Relaxed structures: Mo2S3Se

In a sheet of Mo2S3Se, every Mo atom was replaced by Ti, W or Re. Each began in the structure of Mo2S3Se, and the atoms and the in-plane lattice relaxed within its symmetry.

A sheet of Ti2S3Se, held on the lattice of Mo2S3Se, relaxed in PBEsol (VASP):
6
Lattice="5.4884 0 0 0 3.1711 0 0 0 16.285" pbc="T T F"
S 3.642 0 6.548
S 0.931 1.586 6.531
Ti 4.601 1.586 7.975
Ti 1.828 0 8.114
S 0.908 1.586 9.605
Se 3.677 0 9.792
